Relaxed structures: Ta6W5Mo

Films of Ta6W5Mo with (010) faces were cut to different thicknesses. Each has the bulk's composition, and bare surfaces. Indices refer to the conventional cell of the ordered crystal (C2/m). On the cubic axes of the simpler crystal in which Mo and W aren't told apart, (010) is of the type {110}. The in-plane lattice was held at the bulk's, and all atoms relaxed.

Ta6W5Mo (Immm), relaxed in PBEsol:
{"group": "Immm", "cell": {"a": 4.534, "b": 6.41, "c": 13.607}, "sites": [["Mo", "2c", 0, 0, 0.5], ["Ta", "4g", 0, 0.251, 0], ["Ta", "8l", 0, 0.2495, 0.3337], ["W", "2b", 0, 0.5, 0.5], ["W", "4i", 0, 0, 0.1664], ["W", "4j", 0, 0.5, 0.1673]]}

The (010) surface of Ta6W5Mo (Immm), 6.8 Å film, relaxed in PBEsol:
12
Lattice="6.4098 0.0005 0 -0.0048 4.5336 0 0 0 17.5546" pbc="T T F"
Ta 1.6 0 6.542
Ta 4.809 0 6.542
W -0.002 2.267 6.549
W 3.202 2.267 6.564
Mo 0 0 8.777
W 3.205 0 8.777
Ta 1.592 2.267 8.777
Ta 4.813 2.267 8.777
Ta 1.6 0 11.013
Ta 4.809 0 11.013
W -0.002 2.267 11.006
W 3.202 2.267 10.99

The (010) surface of Ta6W5Mo (Immm), 6.8 Å film, relaxed in r2SCAN:
12
Lattice="6.4438 -0.0023 0 -0.0068 4.5621 0 0 0 17.5546" pbc="T T F"
Ta 1.61 -0.001 6.534
Ta 4.834 -0.002 6.534
W -0.003 2.281 6.529
W 3.219 2.28 6.546
Mo 0 0 8.777
W 3.222 -0.001 8.777
Ta 1.6 2.28 8.777
Ta 4.837 2.279 8.777
Ta 1.61 -0.001 11.021
Ta 4.834 -0.002 11.021
W -0.003 2.281 11.026
W 3.219 2.28 11.009

The (010) surface of Ta6W5Mo (Immm), 13.6 Å film, relaxed in PBEsol:
24
Lattice="6.4098 0.0005 0 -0.0048 4.5336 0 0 0 24.3591" pbc="T T F"
Ta 1.6 0 6.558
Ta 4.809 0 6.558
W -0.002 2.267 6.556
W 3.202 2.267 6.571
Mo 0 0 8.759
W 3.205 0 8.762
Ta 1.593 2.267 8.774
Ta 4.812 2.267 8.774
Ta 1.6 0 11.044
Ta 4.81 0 11.044
W 3.202 2.267 11.043
W -0.002 2.267 11.053
W 0 0 13.316
W 3.205 0 13.306
Ta 1.603 2.267 13.316
Ta 4.802 2.267 13.316
Ta 1.609 0 15.585
Ta 4.8 0 15.585
W -0.002 2.267 15.597
Mo 3.202 2.267 15.6
W 0 0 17.788
W 3.205 0 17.803
Ta 1.602 2.267 17.801
Ta 4.803 2.267 17.801

The (010) surface of Ta6W5Mo (Immm), 13.6 Å film, relaxed in r2SCAN:
24
Lattice="6.4438 -0.0023 0 -0.0068 4.5621 0 0 0 24.3591" pbc="T T F"
Ta 1.61 -0.001 6.536
Ta 4.834 -0.002 6.536
W -0.003 2.281 6.516
W 3.219 2.28 6.534
Mo 0 0 8.743
W 3.222 -0.001 8.746
Ta 1.601 2.28 8.756
Ta 4.836 2.279 8.756
Ta 1.608 -0.001 11.038
Ta 4.836 -0.002 11.038
W -0.003 2.281 11.049
W 3.219 2.28 11.038
W 0 0 13.321
W 3.222 -0.001 13.311
Ta 1.61 2.28 13.321
Ta 4.827 2.279 13.321
Ta 1.618 0 15.603
Ta 4.826 -0.002 15.603
W -0.003 2.281 15.613
Mo 3.219 2.28 15.616
W 0 0 17.825
W 3.222 -0.001 17.843
Ta 1.609 2.28 17.823
Ta 4.828 2.279 17.823

The (010) surface of Ta6W5Mo (Immm), 20.4 Å film, relaxed in PBEsol:
36
Lattice="6.4098 0.0005 0 -0.0048 4.5336 0 0 0 31.1636" pbc="T T F"
Ta 1.6 0 6.564
Ta 4.81 0 6.564
W -0.002 2.267 6.559
W 3.202 2.267 6.574
Mo 0 0 8.765
W 3.205 0 8.767
Ta 1.593 2.267 8.775
Ta 4.812 2.267 8.775
Ta 1.6 0 11.044
Ta 4.81 0 11.044
W 3.202 2.267 11.042
W -0.002 2.267 11.053
W 0 0 13.315
W 3.205 0 13.304
Ta 1.603 2.267 13.317
Ta 4.802 2.267 13.317
Ta 1.608 0 15.582
Ta 4.802 0 15.582
W -0.002 2.267 15.582
Mo 3.202 2.267 15.582
W 0 0 17.848
Ta 1.603 2.267 17.847
Ta 4.802 2.267 17.847
W 3.205 0 17.859
Ta 1.6 0 20.12
Ta 4.81 0 20.12
W -0.002 2.267 20.11
W 3.202 2.267 20.122
Mo 0 0 22.399
W 3.205 0 22.397
Ta 1.593 2.267 22.389
Ta 4.812 2.267 22.389
Ta 1.6 0 24.6
Ta 4.81 0 24.6
W -0.002 2.267 24.605
W 3.202 2.267 24.59

The (010) surface of Ta6W5Mo (Immm), 20.4 Å film, relaxed in r2SCAN:
36
Lattice="6.4438 -0.0023 0 -0.0068 4.5621 0 0 0 31.1636" pbc="T T F"
Ta 1.609 0 6.519
Ta 4.834 -0.002 6.519
W -0.003 2.281 6.494
W 3.219 2.28 6.512
Mo 0 0 8.728
W 3.222 -0.001 8.73
Ta 1.601 2.28 8.735
Ta 4.836 2.279 8.735
Ta 1.608 -0.001 11.018
Ta 4.836 -0.002 11.018
W -0.003 2.281 11.03
W 3.219 2.28 11.017
W 0 0 13.303
W 3.222 -0.001 13.29
Ta 1.611 2.281 13.304
Ta 4.826 2.279 13.304
Ta 1.616 0 15.582
Ta 4.827 -0.002 15.582
W -0.003 2.281 15.582
Mo 3.219 2.28 15.582
W 0 0 17.861
W 3.222 -0.001 17.874
Ta 1.611 2.281 17.859
Ta 4.826 2.279 17.859
Ta 1.608 -0.001 20.146
Ta 4.836 -0.002 20.146
W -0.003 2.281 20.134
W 3.219 2.28 20.147
Mo 0 0 22.435
W 3.222 -0.001 22.434
Ta 1.601 2.28 22.428
Ta 4.836 2.279 22.428
Ta 1.609 0 24.645
Ta 4.834 -0.002 24.645
W -0.003 2.281 24.67
W 3.219 2.28 24.652
